Computed properties of Mg2Co2Pb (P4/mbm)

Mg2Co2Pb was built from Mg2Co2Ge (P4/mbm) by replacing Ge by Pb.

How was it computed?
The geometry is from PBEsol (our DFT code, 420 eV cutoff) under symmetry constraints. Single-point runs followed with TASK (VASP). Values from the machine-learned potential SevenNet-l3i5 and r2SCAN (our DFT code) follow a separate relaxation.

Computing times, on virtual CPUs of a shared AMD EPYC server
Method | k-points | One run
PBEsol (our DFT code) | 6×6×8 | 92 s on 1 CPU
r2SCAN (our DFT code) | 6×6×8 | 89 s on 1 CPU
TASK (VASP) | 6×6×8 | not given
HSE06 (our DFT code) | 6×6×8 | 82 s on 16 CPUs
SevenNet-l3i5 | n/a | under 1 s on 1 CPU
One run is the wall time to compute the 10-atom cell from scratch, at fixed geometry with those k-points, plus any analysis of its bands, orbitals and charges, which differs between methods.

TASK is a meta-GGA for band gaps, whose exchange depends strongly on the kinetic energy density, with LDA correlation. The density of states is a broadened average over interpolated bands, and can be 20% or more from the value at the Fermi level itself. Bulk Mg2Co2Pb was computed with parallel spins. At its relaxed geometry under PBEsol, the lower of two antiparallel starts ends within 15 meV per magnetic atom, so the true order is left open.

Where are the atoms?
data_Mg2Co2Pb
_symmetry_space_group_name_H-M 'P4/mbm'
_symmetry_Int_Tables_number 127
_cell_length_a 6.406
_cell_length_b 6.406
_cell_length_c 4.124
_cell_angle_alpha 90
_cell_angle_beta 90
_cell_angle_gamma 90
loop_
_atom_site_label
_atom_site_fract_x
_atom_site_fract_y
_atom_site_fract_z
Mg1 0.3376 0.1624 0
Co1 0.1233 0.3767 0.5
Pb1 0 0 0.5

What is known of its stability?
At 0 K, PBEsol finds no imaginary vibration at the zone centre, though r2SCAN finds it unstable against strain. In PBEsol it is unstable against its elements.

What does the calculation predict?
Property | PBEsol | SevenNet-l3i5 | r2SCAN | TASK
Formation energy (eV/atom) | 0.163 | 0.137 | n/a | n/a
Spin moment per atom (μB) | 0.21 | n/a | 0.57 | 0.53
Volume per atom (Å³) | 16.93 | 17.00 | n/a | n/a
Bulk modulus (GPa) | 86 | 68 | n/a | n/a
Density of states at E_F (states/eV per atom) | 0.74 | n/a | 0.70 | 0.72
Shear modulus (GPa) | 32 | 22 | n/a | n/a

It has no band gap in PBEsol, and the states at the Fermi level are mainly Co d.